Relaxed structures: MgScAu2

One point defect at a time was put into MgScAu2: Mg vacancy; Mg-on-Au antisite. The perfect cell has 64 atoms. Its lattice was held, and the atoms relaxed.

MgScAu2 (Fm-3m), relaxed in r2SCAN (our DFT code):
{"group": "Fm-3m", "cell": {"a": 6.648}, "sites": [["Au", "8c", 0.25, 0.25, 0.25], ["Mg", "4b", 0, 0, 0.5], ["Sc", "4a", 0, 0, 0]]}

MgScAu2 (Fm-3m), relaxed in GAM (VASP):
{"group": "Fm-3m", "cell": {"a": 6.788}, "sites": [["Au", "8c", 0.25, 0.25, 0.25], ["Mg", "4b", 0, 0, 0.5], ["Sc", "4a", 0, 0, 0]]}

A neutral Mg vacancy in MgScAu2 (Fm-3m), 64-atom cell, relaxed in r2SCAN (our DFT code):
{"group": "Im-3m", "cell": {"a": 13.295}, "sites": [["Au", "16f", 0.1253, 0.1253, 0.1253], ["Au", "48k", 0.1246, 0.3754, 0.3754], ["Mg", "6b", 0, 0, 0.5], ["Mg", "24h", 0, 0.2501, 0.2501], ["Sc", "8c", 0.25, 0.25, 0.25], ["Sc", "12d", 0, 0.25, 0.5], ["Sc", "12e", 0, 0, 0.2465]]}

A neutral Mg vacancy in MgScAu2 (Fm-3m), 64-atom cell, relaxed in PBEsol (our DFT code):
{"group": "Im-3m", "cell": {"a": 13.208}, "sites": [["Au", "16f", 0.124, 0.124, 0.124], ["Au", "48k", 0.1245, 0.3751, 0.3751], ["Mg", "6b", 0, 0, 0.5], ["Mg", "24h", 0, 0.2497, 0.2497], ["Sc", "8c", 0.25, 0.25, 0.25], ["Sc", "12d", 0, 0.25, 0.5], ["Sc", "12e", 0, 0, 0.2476]]}

A neutral Mg vacancy in MgScAu2 (Fm-3m), 64-atom cell, relaxed in GAM (VASP):
{"group": "Im-3m", "cell": {"a": 13.577}, "sites": [["Au", "16f", 0.1235, 0.1235, 0.1235], ["Au", "48k", 0.1244, 0.3748, 0.3748], ["Mg", "6b", 0, 0, 0.5], ["Mg", "24h", 0, 0.2494, 0.2494], ["Sc", "8c", 0.25, 0.25, 0.25], ["Sc", "12d", 0, 0.25, 0.5], ["Sc", "12e", 0, 0, 0.251]]}

A neutral Mg-on-Au antisite in MgScAu2 (Fm-3m), 64-atom cell, relaxed in r2SCAN (our DFT code):
{"group": "I-43m", "cell": {"a": 13.295}, "sites": [["Au", "6b", 0, 0, 0.5], ["Au", "8c", 0.2479, 0.2479, 0.2479], ["Au", "12d", 0, 0.25, 0.5], ["Au", "12e", 0, 0, 0.2374], ["Au", "24g", 0.0008, 0.2532, 0.7468], ["Mg", "2a", 0, 0, 0], ["Mg", "8c", 0.1278, 0.1278, 0.1278], ["Mg", "24g", 0.1242, 0.1242, 0.625], ["Sc", "8c", 0.1298, 0.1298, 0.8702], ["Sc", "24g", 0.1235, 0.1235, 0.3742]]}

A neutral Mg-on-Au antisite in MgScAu2 (Fm-3m), 64-atom cell, relaxed in PBEsol (our DFT code):
{"group": "I-43m", "cell": {"a": 13.208}, "sites": [["Au", "6b", 0, 0, 0.5], ["Au", "8c", 0.2483, 0.2483, 0.2483], ["Au", "12d", 0, 0.25, 0.5], ["Au", "12e", 0, 0, 0.2391], ["Au", "24g", 0.0005, 0.2528, 0.7472], ["Mg", "2a", 0, 0, 0], ["Mg", "8c", 0.1279, 0.1279, 0.1279], ["Mg", "24g", 0.1242, 0.1242, 0.6252], ["Sc", "8c", 0.1296, 0.1296, 0.8704], ["Sc", "24g", 0.1237, 0.1237, 0.3743]]}

A neutral Mg-on-Au antisite in MgScAu2 (Fm-3m), 64-atom cell, relaxed in GAM (VASP):
{"group": "I-43m", "cell": {"a": 13.577}, "sites": [["Au", "6b", 0, 0, 0.5], ["Au", "8c", 0.2487, 0.2487, 0.2487], ["Au", "12d", 0, 0.25, 0.5], ["Au", "12e", 0, 0, 0.245], ["Au", "24g", 0, 0.2511, 0.2511], ["Mg", "2a", 0, 0, 0], ["Mg", "8c", 0.1262, 0.1262, 0.1262], ["Mg", "24g", 0.1247, 0.1247, 0.6252], ["Sc", "8c", 0.1282, 0.1282, 0.8718], ["Sc", "24g", 0.1243, 0.1243, 0.3747]]}
